Relaxed structures: MgSe

In MgSe, every Se atom was replaced by O or S. Each began in the structure of MgSe, and the atoms and the lattice relaxed within its symmetry.

MgSe (P63/mmc), relaxed in r2SCAN (our DFT code):
{"group": "P6_3/mmc", "cell": {"a": 3.846, "c": 6.416}, "sites": [["Mg", "2a", 0, 0, 0], ["Se", "2c", "1/3", "2/3", 0.25]]}

MgSe (P63/mmc), relaxed in LDA (VASP):
{"group": "P6_3/mmc", "cell": {"a": 3.795, "c": 6.327}, "sites": [["Mg", "2a", 0, 0, 0], ["Se", "2c", "1/3", "2/3", 0.25]]}

MgO (P63/mmc), relaxed in r2SCAN (our DFT code):
{"group": "P6_3/mmc", "cell": {"a": 2.923, "c": 5.092}, "sites": [["Mg", "2a", 0, 0, 0], ["O", "2c", "1/3", "2/3", 0.25]]}

MgO (P63/mmc), relaxed in PBEsol (our DFT code):
{"group": "P6_3/mmc", "cell": {"a": 2.929, "c": 5.113}, "sites": [["Mg", "2a", 0, 0, 0], ["O", "2c", "1/3", "2/3", 0.25]]}

MgO (P63/mmc), relaxed in LDA (VASP):
{"group": "P6_3/mmc", "cell": {"a": 2.893, "c": 5.049}, "sites": [["Mg", "2a", 0, 0, 0], ["O", "2c", "1/3", "2/3", 0.25]]}

MgS (P63/mmc), relaxed in r2SCAN (our DFT code):
{"group": "P6_3/mmc", "cell": {"a": 3.645, "c": 6.147}, "sites": [["Mg", "2a", 0, 0, 0], ["S", "2c", "1/3", "2/3", 0.25]]}

MgS (P63/mmc), held on the lattice of MgSe, relaxed in r2SCAN (our DFT code):
{"group": "P6_3/mmc", "cell": {"a": 3.846, "c": 6.416}, "sites": [["Mg", "2a", 0, 0, 0], ["S", "2c", "1/3", "2/3", 0.25]]}

MgS (P63/mmc), held on the lattice of MgSe, relaxed in PBEsol (our DFT code):
{"group": "P6_3/mmc", "cell": {"a": 3.83, "c": 6.394}, "sites": [["Mg", "2a", 0, 0, 0], ["S", "2c", "1/3", "2/3", 0.25]]}

MgS (P63/mmc), held on the lattice of MgSe, relaxed in LDA (VASP):
{"group": "P6_3/mmc", "cell": {"a": 3.795, "c": 6.327}, "sites": [["Mg", "2a", 0, 0, 0], ["S", "2c", "1/3", "2/3", 0.25]]}
